Relaxed structures: PbAl2ZrO6

In PbAl2ZrO6, every Al atom was replaced by Sc or In. Each began in the structure of PbAl2ZrO6, and the atoms and the lattice relaxed within its symmetry.

PbAl2ZrO6 (R32), unstable to distortion according to a learned potential, relaxed in TPSS (VASP):
{"group": "R32", "cell": {"a": 5.307, "c": 12.905}, "sites": [["Al", "6c", 0, 0, 0.2528], ["O", "9d", 0, 0.454, 0], ["O", "9e", 0, 0.6072, 0.5], ["Pb", "3a", 0, 0, 0], ["Zr", "3b", 0, 0, 0.5]]}

PbSc2ZrO6 (R32), unstable to distortion according to a learned potential, relaxed in r2SCAN (VASP):
{"group": "R32", "cell": {"a": 5.672, "c": 13.896}, "sites": [["O", "9d", 0, 0.425, 0], ["O", "9e", 0, 0.6477, 0.5], ["Pb", "3a", 0, 0, 0], ["Sc", "6c", 0, 0, 0.2519], ["Zr", "3b", 0, 0, 0.5]]}

PbSc2ZrO6 (R32), unstable to distortion according to a learned potential, relaxed in PBE (VASP):
{"group": "R32", "cell": {"a": 5.702, "c": 14.061}, "sites": [["O", "9d", 0, 0.4256, 0], ["O", "9e", 0, 0.6489, 0.5], ["Pb", "3a", 0, 0, 0], ["Sc", "6c", 0, 0, 0.2527], ["Zr", "3b", 0, 0, 0.5]]}

PbSc2ZrO6 (R32), unstable to distortion according to a learned potential, relaxed in TPSS (VASP):
{"group": "R32", "cell": {"a": 5.682, "c": 13.849}, "sites": [["O", "9d", 0, 0.4243, 0], ["O", "9e", 0, 0.6464, 0.5], ["Pb", "3a", 0, 0, 0], ["Sc", "6c", 0, 0, 0.2512], ["Zr", "3b", 0, 0, 0.5]]}

PbIn2ZrO6 (R32), unstable to distortion according to a learned potential, relaxed in PBE (VASP):
{"group": "R32", "cell": {"a": 5.849, "c": 14.23}, "sites": [["In", "6c", 0, 0, 0.2509], ["O", "9d", 0, 0.408, 0], ["O", "9e", 0, 0.657, 0.5], ["Pb", "3a", 0, 0, 0], ["Zr", "3b", 0, 0, 0.5]]}

PbIn2ZrO6 (R32), unstable to distortion according to a learned potential, relaxed in TPSS (VASP):
{"group": "R32", "cell": {"a": 5.825, "c": 13.99}, "sites": [["In", "6c", 0, 0, 0.2497], ["O", "9d", 0, 0.408, 0], ["O", "9e", 0, 0.6547, 0.5], ["Pb", "3a", 0, 0, 0], ["Zr", "3b", 0, 0, 0.5]]}
